Relaxed structures: Mg3MoO6

One point defect at a time was put into Mg3MoO6: Mg interstitial; H interstitial. The perfect cell has 40 atoms. Its lattice was held, and the atoms relaxed.

Mg3MoO6 (R-3), relaxed in HSE06:
{"group": "R-3", "cell": {"a": 8.59, "c": 10.118}, "sites": [["Mg", "18f", 0.0427, 0.27, 0.207], ["Mo", "3a", 0, 0, 0], ["Mo", "3b", 0, 0, 0.5], ["O", "18f", 0.0213, 0.1857, 0.8871], ["O", "18f", 0.0254, 0.1967, 0.3976]]}

Mg3MoO6 (R-3), relaxed in PBEsol:
{"group": "R-3", "cell": {"a": 8.613, "c": 10.109}, "sites": [["Mg", "18f", 0.0433, 0.2706, 0.2057], ["Mo", "3a", 0, 0, 0], ["Mo", "3b", 0, 0, 0.5], ["O", "18f", 0.0215, 0.1868, 0.8865], ["O", "18f", 0.0237, 0.1971, 0.3969]]}

A neutral Mg interstitial in Mg3MoO6 (R-3), 40-atom cell, spin-polarized, relaxed in HSE06:
41
Lattice="4.2952 -2.4798 6.7455 -4.2952 -2.4798 6.7455 0 -4.9597 -6.7455" pbc="T T T"
O -0.746 -3.588 -2.809
O -0.899 -6.278 -2.733
O 1.599 -5.106 -2.687
Mo -0.065 -4.915 -1.749
O 0.936 -3.681 -0.702
O 0.567 -6.408 -0.641
O -1.577 -4.768 -0.629
Mo 0.071 -0.152 -0.041
O 2.759 -7.416 1.144
Mg 0.861 -6.901 1.249
O -3.301 -6.32 1.163
Mg 1.325 -3.329 1.203
O 0.637 -1.458 1.157
Mg -2.034 -4.82 1.312
Mg 3.566 -5.632 1.74
Mg -2.174 -7.754 2.142
Mg -1.302 -1.736 2.115
O -0.801 -6.282 2.186
O 1.685 -5.074 2.199
O -0.545 -3.643 2.259
Mo 0.035 -5.02 3.393
Mg 2.808 -4.114 3.594
O 0.666 -6.385 4.551
O -1.428 -4.817 4.608
O 1.046 -3.763 4.618
Mg 1.323 -8.279 4.714
Mg -3.326 -4.492 4.687
Mg 2.051 -1.977 4.832
Mg -0.739 -2.976 5.438
Mg -1.327 -6.666 5.454
O 3.462 -3.885 5.461
O -2.732 -2.686 5.491
O -0.613 -8.581 5.678
Mg 2.009 -5.349 5.716
O -0.916 -6.211 7.357
O -0.59 -3.569 7.404
O 1.653 -5.288 7.602
Mo 0.019 -4.941 8.432
O 0.374 -6.548 9.542
O -1.614 -4.794 9.55
O 0.928 -3.801 9.555

A neutral Mg interstitial in Mg3MoO6 (R-3), 40-atom cell, spin-polarized, relaxed in PBEsol:
41
Lattice="4.3063 -2.4862 6.7391 -4.3063 -2.4862 6.7391 0 -4.9724 -6.7391" pbc="T T T"
O -0.787 -3.56 -2.771
O -0.918 -6.327 -2.719
O 1.597 -5.09 -2.715
Mo -0.062 -4.951 -1.718
O 0.95 -3.669 -0.691
O 0.607 -6.427 -0.616
O -1.607 -4.826 -0.603
O 2.79 -7.419 1.09
O -3.31 -6.344 1.12
Mg 1.332 -3.332 1.217
O 0.637 -1.468 1.167
Mg 0.841 -6.995 1.285
Mg -2.089 -4.771 1.347
Mg 3.58 -5.631 1.746
Mg -2.159 -7.816 2.109
Mg -1.3 -1.744 2.103
O -0.826 -6.271 2.211
O 1.678 -5.104 2.222
O -0.549 -3.639 2.247
Mo 0.029 -5.033 3.39
Mg 2.835 -4.119 3.595
O 0.65 -6.413 4.562
O -1.422 -4.814 4.596
O 1.058 -3.781 4.597
Mg 1.337 -8.296 4.691
Mg -3.348 -4.569 4.696
Mg 2.055 -1.961 4.794
Mg -1.326 -6.691 5.446
Mg -0.726 -2.975 5.443
O 3.472 -3.866 5.479
O -2.754 -2.714 5.512
O -0.615 -8.591 5.633
Mg 2.044 -5.415 5.683
Mo -4.238 -2.623 6.688
O -0.923 -6.262 7.357
O -0.643 -3.537 7.395
O 1.688 -5.261 7.563
Mo 0.022 -4.959 8.421
O 0.436 -6.589 9.534
O 0.957 -3.732 9.508
O -1.636 -4.813 9.552

A neutral Mg interstitial in Mg3MoO6 (R-3), 40-atom cell, spin-polarized, relaxed in r2SCAN:
41
Lattice="4.3038 -2.4848 6.7427 -4.3038 -2.4848 6.7427 0 -4.9696 -6.7427" pbc="T T T"
O -0.768 -3.584 -2.806
O -0.907 -6.311 -2.732
O 1.607 -5.113 -2.696
Mo -0.062 -4.938 -1.74
O 0.939 -3.671 -0.701
O 0.583 -6.421 -0.624
O -1.597 -4.796 -0.62
O 2.769 -7.43 1.135
O -3.302 -6.331 1.166
Mg 1.322 -3.336 1.203
O 0.639 -1.467 1.18
Mg 0.858 -6.941 1.275
Mg -2.048 -4.816 1.326
Mg 3.574 -5.652 1.748
Mg -2.169 -7.782 2.131
Mg -1.304 -1.741 2.11
O -0.812 -6.294 2.189
O 1.691 -5.084 2.194
O -0.552 -3.646 2.241
Mo 0.034 -5.026 3.394
Mg 2.817 -4.124 3.594
O 0.664 -6.399 4.56
O -1.433 -4.822 4.615
O 1.049 -3.761 4.618
Mg 1.323 -8.292 4.7
Mg -3.338 -4.513 4.699
Mg 2.065 -1.982 4.831
Mg -1.327 -6.684 5.443
Mg -0.738 -2.981 5.434
O 3.465 -3.891 5.459
O -2.74 -2.687 5.483
O -0.609 -8.589 5.648
Mg 2.03 -5.378 5.701
Mo -4.227 -2.634 6.705
O -0.92 -6.237 7.346
O -0.622 -3.564 7.396
O 1.666 -5.282 7.585
Mo 0.017 -4.954 8.421
O 0.396 -6.561 9.542
O 0.941 -3.762 9.527
O -1.617 -4.809 9.557

A neutral H interstitial in Mg3MoO6 (R-3), 40-atom cell, spin-polarized, relaxed in HSE06:
41
Lattice="4.2952 -2.4798 6.7455 -4.2952 -2.4798 6.7455 0 -4.9597 -6.7455" pbc="T T T"
O -0.789 -3.528 -2.81
O 1.541 -5.175 -2.696
O -0.929 -6.238 -2.644
Mo 0.083 -5.126 -1.514
O 0.891 -3.64 -0.74
O -1.51 -4.773 -0.603
O 0.715 -6.467 -0.528
Mo 0.019 -0.023 0.054
O -3.383 -6.185 1.128
O 0.701 -1.369 1.15
O 2.827 -7.35 1.181
Mg -2.079 -4.624 1.348
Mg 1.306 -3.305 1.251
Mg 0.839 -6.98 1.431
Mg 3.544 -5.33 1.985
Mg -2.132 -7.733 2.136
O 1.565 -5.137 2.136
O -0.558 -3.538 2.161
Mg -1.323 -1.724 2.169
O -0.876 -6.178 2.293
Mo 0.06 -4.933 3.387
H 2.636 -6.356 3.693
O 0.714 -6.375 4.593
O -1.494 -4.801 4.604
O 0.913 -3.731 4.579
Mg 1.331 -8.255 4.727
Mg -3.448 -4.451 4.663
Mg 2.249 -2.233 4.664
Mg -1.22 -6.614 5.433
Mg -0.834 -3.093 5.504
O -0.632 -8.554 5.647
Mg 2.127 -5.255 5.563
O 3.448 -3.722 5.614
O -2.784 -2.634 5.62
O -0.959 -6.169 7.381
O 1.589 -5.143 7.45
O -0.595 -3.457 7.455
Mo 0.009 -4.937 8.46
O 0.624 -6.439 9.48
O -1.538 -4.757 9.509
O 0.992 -3.693 9.522

A neutral H interstitial in Mg3MoO6 (R-3), 40-atom cell, spin-polarized, relaxed in PBEsol:
41
Lattice="4.3063 -2.4862 6.7391 -4.3063 -2.4862 6.7391 0 -4.9724 -6.7391" pbc="T T T"
O -0.798 -3.547 -2.813
O 1.574 -5.165 -2.691
O -0.923 -6.277 -2.648
Mo 0.074 -5.124 -1.521
O 0.901 -3.619 -0.722
O -1.551 -4.781 -0.608
O 0.727 -6.476 -0.517
Mo 0.014 -0.02 0.044
O -3.356 -6.214 1.136
O 2.818 -7.314 1.203
O 0.646 -1.398 1.199
Mg -2.107 -4.642 1.347
Mg 1.368 -3.272 1.267
Mg 0.827 -7.029 1.426
Mg 3.571 -5.363 1.961
Mg -2.157 -7.764 2.113
Mg -1.311 -1.7 2.142
O 1.562 -5.127 2.194
O -0.567 -3.568 2.231
O -0.874 -6.212 2.278
Mo 0.054 -4.952 3.382
H 2.623 -6.39 3.68
O 0.731 -6.371 4.523
O -1.48 -4.823 4.55
O 0.914 -3.731 4.595
Mg 1.34 -8.29 4.746
Mg -3.472 -4.459 4.672
Mg 2.251 -2.222 4.663
Mg -1.289 -6.662 5.421
Mg -0.813 -3.063 5.491
O -0.61 -8.55 5.606
Mg 2.142 -5.25 5.559
O 3.44 -3.727 5.585
O -2.772 -2.677 5.606
O -0.955 -6.221 7.356
O -0.607 -3.471 7.433
O 1.641 -5.146 7.458
Mo 0.019 -4.955 8.463
O 0.646 -6.481 9.476
O -1.576 -4.796 9.487
O 0.989 -3.689 9.533

A neutral H interstitial in Mg3MoO6 (R-3), 40-atom cell, spin-polarized, relaxed in r2SCAN:
41
Lattice="4.3038 -2.4848 6.7427 -4.3038 -2.4848 6.7427 0 -4.9696 -6.7427" pbc="T T T"
O -0.791 -3.533 -2.809
O 1.565 -5.168 -2.693
O -0.924 -6.264 -2.648
Mo 0.087 -5.131 -1.507
O 0.892 -3.631 -0.719
O -1.537 -4.789 -0.606
O 0.734 -6.485 -0.521
Mo 0.014 -0.021 0.049
O -3.381 -6.195 1.138
O 2.822 -7.347 1.195
O 0.679 -1.382 1.177
Mg -2.093 -4.637 1.346
Mg 1.332 -3.295 1.276
Mg 0.835 -6.997 1.435
Mg 3.558 -5.342 1.977
Mg -2.146 -7.749 2.125
O 1.573 -5.142 2.151
O -0.568 -3.555 2.181
Mg -1.319 -1.72 2.156
O -0.882 -6.196 2.267
Mo 0.054 -4.949 3.387
H 2.658 -6.394 3.67
O 0.713 -6.382 4.58
O -1.503 -4.81 4.591
O 0.922 -3.741 4.601
Mg 1.34 -8.272 4.737
Mg -3.462 -4.46 4.666
Mg 2.25 -2.238 4.662
Mg -1.246 -6.637 5.42
Mg -0.826 -3.086 5.488
O -0.631 -8.562 5.625
Mg 2.135 -5.261 5.555
O 3.452 -3.734 5.596
O -2.78 -2.647 5.616
O -0.956 -6.2 7.364
O 1.62 -5.144 7.45
O -0.607 -3.461 7.439
Mo 0.012 -4.945 8.454
O 0.635 -6.459 9.48
O -1.569 -4.78 9.496
O 0.99 -3.687 9.529
